Computed properties of Sr2SI2 (P-3m1)

This crystal was derived from Sr2TeI2 (C2/m) by replacing Te by S.

The geometry is from r2SCAN+D3(BJ) (VASP, 450 eV cutoff) under symmetry constraints. Single-point runs followed with the hybrid HSE06+D3(BJ) (VASP). Values from rev-vdW-DF2 (VASP) follow a separate relaxation.

Computing times, on virtual CPUs of a shared Intel Xeon server
Method | k-points | One run
r2SCAN+D3(BJ) (VASP) | 6×6×2 | 74 s on 1 CPU
rev-vdW-DF2 (VASP) | 6×6×2 | 74 s on 1 CPU
DD-r2SCANH (VASP) | 3×3×1 | 55 s on 1 CPU
HSE06+D3(BJ) (VASP) | 3×3×1 | 55 s on 1 CPU
HSE06+BSE (VASP) | 7×7×3 | 12 min on 16 CPUs
One run is the wall time to compute the 5-atom cell from scratch, at fixed geometry with those k-points, plus any analysis of its bands, orbitals and charges, which differs between methods. One run of DD-r2SCANH (VASP) leaves out the run for its permittivity. The time of a method with +BSE in its name includes its semilocal bands and screening, but not the run whose gap it borrows.

Spin-orbit coupling is left out of the properties listed below, though the crystal holds I. The formation energy's elemental references include the I2 molecule and the S8 molecule. Optical values are for the mean permittivity over polarisations, from direct transitions, broadened by 0.1 eV or more, and lack excitons, local fields and phonons. They have a k-mesh of their own (10×10×4), which can leave them a few per cent off. For HSE06+D3(BJ) they come from its own bands, often on a coarser mesh. The onset of absorption is not the band gap. In tests on known crystals, it was typically 23% too low in PBEsol and 8% too low in r2SCAN, but 9% too high with the hybrid HSE06. In tests on transparent crystals, the index at 589 nm was typically 11% too high in PBEsol and 6% too high in r2SCAN, and 3 or 4% off with the hybrid HSE06.

data_Sr2SI2
_symmetry_space_group_name_H-M 'P-3m1'
_symmetry_Int_Tables_number 164
_cell_length_a 4.467
_cell_length_b 4.467
_cell_length_c 10.727
_cell_angle_alpha 90
_cell_angle_beta 90
_cell_angle_gamma 120
loop_
_atom_site_label
_atom_site_fract_x
_atom_site_fract_y
_atom_site_fract_z
Sr1 0.3333 0.6667 0.1563
S1 0 0 0
I1 0.6667 0.3333 0.3383

At 0 K, rev-vdW-DF2 finds no imaginary vibration at the zone centre.

Band gap (eV): r2SCAN+D3(BJ) gives 3.31, HSE06+D3(BJ) gives 3.86, rev-vdW-DF2 gives 2.79
Formation energy (eV/atom): r2SCAN+D3(BJ) gives −2.303, rev-vdW-DF2 gives −2.121
Volume per atom (Å³): r2SCAN+D3(BJ) gives 37.08, rev-vdW-DF2 gives 36.71
Onset of strong absorption (10 per μm), in eV: r2SCAN+D3(BJ) gives 3.97, HSE06+D3(BJ) gives 4.59, rev-vdW-DF2 gives 3.46
Reflectance at 589 nm (%): r2SCAN+D3(BJ) gives 12.4, HSE06+D3(BJ) gives 11.2, rev-vdW-DF2 gives 15.0

In r2SCAN+D3(BJ) the gap is indirect; the valence edge is mainly I p and S p; the conduction edge is mainly Sr d. Excitons were added by the Bethe-Salpeter equation (HSE06+BSE, in VASP), on PBEsol bands moved rigidly to the gap of HSE06+D3(BJ). In tests, such excitons' binding energies lay up to 35% above those of published calculations. The ions are held still. In a polar crystal their screening weakens the real binding, at times severalfold if it is well under 1 eV. The equation's k-mesh and limited bands can put its refractive index 5% off, or 10% near the absorption edge. HSE06's gap is often 1 to 3 eV too narrow in a wide-gap crystal, and about 1 eV in a thin film, which puts the excitons too low by as much, and an index up to 15% too high. In HSE06+BSE, the lowest direct exciton's binding energy is 0.50 eV, the lowest bright exciton's energy is 3.89 eV, the onset of strong absorption is 3.76 eV and the mean refractive index at 589 nm is 2.26. The binding energy counts from the smallest direct gap, and that exciton is bright.